Mn3ReO6 (P21/c)

The starting structure is Materials Project mp-1105243.

r2SCAN: meta-GGA DFT (our DFT code), gave the structure
PET-OMat-S: machine-learned potential, relaxed for itself
TASK: meta-GGA DFT (VASP), at the r2SCAN geometry

Computing times, on virtual CPUs of a shared AMD EPYC server
Method | k-points | One run
r2SCAN (our DFT code) | 8×7×5 | 1.9 min on 4 CPUs
r2SCAN (VASP) | 8×7×5 | not given
r2SCAN+rVV10 (our DFT code) | 8×7×5 | 1.7 min on 4 CPUs
TASK (VASP) | 8×7×5 | not given
PET-OMat-S | n/a | under 1 s on 1 CPU
One run is the wall time to compute the 20-atom cell from scratch, at fixed geometry with those k-points, plus any analysis of its bands, orbitals and charges, which differs between methods.

r2SCAN often misses the gap of magnetic compounds like this one. TASK is a meta-GGA for band gaps, whose exchange depends strongly on the kinetic energy density, with LDA correlation. The density of states is a broadened average over interpolated bands, and can be 20% or more from the value at the Fermi level itself. Bulk Mn3ReO6 was computed with parallel spins. At its relaxed geometry under PBEsol, the lower of two antiparallel starts ends about 20 meV per magnetic atom lower, so the moment, gap and stability given are not the ground state's. A review of the runs doubts the spin moment per atom, density of states and volume per atom from r2SCAN (our DFT code) and r2SCAN+rVV10 (our DFT code), as the run may have ended in a false, metastable or unconverged electronic or spin state.

{"space_group": "P21/c (No. 14)", "abc_angstrom": [5.13, 5.286, 9.042], "angles": [90, 124.51, 90], "sites": [["O", "4e", 0.1237, 0.0537, 0.2446], ["O", "4e", 0.2434, 0.6975, 0.0651], ["O", "4e", 0.3661, 0.1845, 0.0593], ["Mn", "2a", 0, 0, 0], ["Mn", "4e", 0.2654, 0.4483, 0.2533], ["Re", "2d", 0.5, 0, 0.5]]}

At 0 K, PBEsol in our DFT code finds no imaginary vibration at the zone centre.

Property | Method and value
Spin moment per atom (μB) | TASK gives 1.40
Volume per atom (Å³) | PET-OMat-S gives 11.46
Bulk modulus (GPa) | PET-OMat-S gives 131
Density of states within 0.4 eV of E_F (states/eV per atom) | TASK gives 0.27

The hybrid HSE06 in our DFT code has no result, as its electronic state failed the program's own checks. The hybrid HSEsol in our DFT code has no result, as its electronic state failed the program's own checks.